Relaxed structures: ZrNbN2

One point defect at a time was put into ZrNbN2: Nb vacancy; B interstitial. The perfect cell has 36 atoms. Its lattice was held, and the atoms relaxed.

A neutral B interstitial in ZrNbN2 (P-6m2), 36-atom cell, relaxed in PBE (VASP):
37
Lattice="4.6043 -2.6583 5.5718 0 -5.3166 -5.5718 4.6043 2.6583 -5.5718" pbc="T T T"
N 4.611 -2.693 -9.716
N 4.445 -2.772 -7.12
N 6.512 -1.987 -6.376
Zr 4.737 -0.963 -5.662
Zr 3.092 -3.564 -5.57
Zr 6.094 -3.771 -5.537
N 3.131 -0.035 -4.152
N 6.186 -5.42 -4.099
N 3.101 -5.335 -4.141
N 4.635 -2.661 -4.145
N 7.719 -2.685 -4.115
N 1.568 -2.647 -4.144
N 6.157 -0.025 -4.145
Nb 7.678 -4.464 -2.814
Nb 1.487 -4.403 -2.832
Nb 4.664 -4.421 -2.785
Nb 3.109 -1.763 -2.819
Nb 6.187 -1.8 -2.806
Nb 4.616 0.847 -2.819
N 6.168 -5.33 -1.459
N 7.734 -2.693 -1.46
N 4.677 -2.639 -1.481
N 1.554 -2.463 -1.548
N 6.159 -0.072 -1.481
N 3.106 -0.021 -1.464
B 3.028 -5.293 -1.446
Zr 4.632 -6.219 -0.033
Zr 6.23 -3.569 -0.013
Zr 3.243 -3.392 0.035
Zr 7.741 -0.953 -0.013
Zr 1.563 -0.896 0.002
Zr 4.612 -0.89 -0.002
N 4.717 -2.647 1.473
Nb 4.635 -4.418 2.758
Nb 3.092 -1.829 2.787
Nb 6.18 -1.796 2.788
N 4.631 -2.676 4.112
